Crystal record: Ta3NbC4 (C2/m)

This crystal was modelled from Ta3NbC4 (C2/m; itself made from TaC by substitution) by rearranging the Nb and Ta atoms into a pattern of space group C2/m.

Method
The geometry is from PBE (VASP, 520 eV cutoff) under symmetry constraints. Values from the machine-learned potential MACE-MPA-0 follow a separate relaxation.

Computing times, on virtual CPUs of a shared server
Method | k-points | One run
PBE (VASP) | 7×6×6 | 3.6 min on 8 CPUs
MACE-MPA-0 | n/a | 1 s on 1 CPU
One run is the wall time to compute the 16-atom cell from scratch, at fixed geometry with those k-points, plus any analysis of its bands, orbitals and charges, which differs between methods.

The density of states is a broadened average over interpolated bands, and can be 20% or more from the value at the Fermi level itself. The formation energy's elemental references include diamond-cubic C. The k-mesh alone can make changes of about 3% in the density of states, so its trend here is hardly resolved.

Structure
Monoclinic, C2/m (No. 12), with a = 10.976 Å, b = 6.336 Å, c = 5.486 Å, β = 109.5°
C 4e (1/4, 1/4, 0), 2a (0, 0, 0), 2b (0, 1/2, 0), 4i (0.2492, 0, 0.501), 4h (0, 0.247, 1/2)
Nb 4i (0.3766, 0, 0.255)
Ta 8j (0.1251, 0.251, 0.250), 4i (0.1251, 0, 0.750)

Properties
Method | Formation energy (eV/atom) | Volume per atom (Å³) | Bulk modulus (GPa) | Density of states within 0.4 eV of E_F (states/eV per atom)
PBE | −0.641 | 11.24 | n/a | 0.33
MACE-MPA-0 | −0.617 | 11.25 | 372 | n/a

It has no band gap in PBE, and the states at the Fermi level are mainly Ta d and Nb d.

Stability
At 0 K, MACE-MPA-0 finds no imaginary vibration in a supercell of 32 atoms.